PbGe9 (Cm)

PbGe9 was built from SnGe9 (Cm; itself made from Ge by substitution) by replacing Sn by Pb.

PBE: plane-wave DFT (GPAW), gave the structure
PET-OMAD-S: machine-learned potential, relaxed for itself
PBEsol: plane-wave DFT (VASP), relaxed for itself

Computing times, on virtual CPUs of a shared server
Method | k-points | One run
PBE (GPAW) | 7×7×7 | 5.5 min on 8 CPUs
PBEsol (VASP) | 7×7×7 | not given
r2SCAN (VASP) | 7×7×7 | not given
PET-OMAD-S | n/a | under 1 s on 1 CPU
One run is the wall time to compute the 10-atom cell from scratch, at fixed geometry with those k-points, plus any analysis of its bands, orbitals and charges, which differs between methods.

The density of states is a broadened average over interpolated bands, and can be 20% or more from the value at the Fermi level itself.

Method | Formation energy (eV/atom) | Volume per atom (Å³) | Bulk modulus (GPa) | Density of states at E_F (states/eV per atom)
PBE | 0.070 | 25.61 | n/a | 0.08
PET-OMAD-S | 0.076 | 24.38 | 57 | n/a
PBEsol | 0.081 | 24.73 | n/a | 0.07

It has no band gap in PBE, and the states at the Fermi level are mainly Ge p and Ge s.

At 0 K, PET-OMAD-S finds no imaginary vibration in a supercell of 80 atoms. In PBE it is unstable against its elements.

The crystal is monoclinic, Cm (No. 8), with a = 13.820 Å, b = 4.157 Å, c = 10.221 Å, β = 119.3°. Its sites are Ge 2a (0.3855, 0, 0.8248), 2a (0.1962, 0, 0.7964), 2a (0.5970, 0, 0.6536), 2a (0.3957, 0, 0.5883), 2a (0.7968, 0, 0.4448), 2a (0.6033, 0, 0.4119), 2a (0.0042, 0, 0.2713), 2a (0.8045, 0, 0.2039), 2a (0.2153, 0, 0.0534); Pb 2a (0.0015, 0, 0.0016).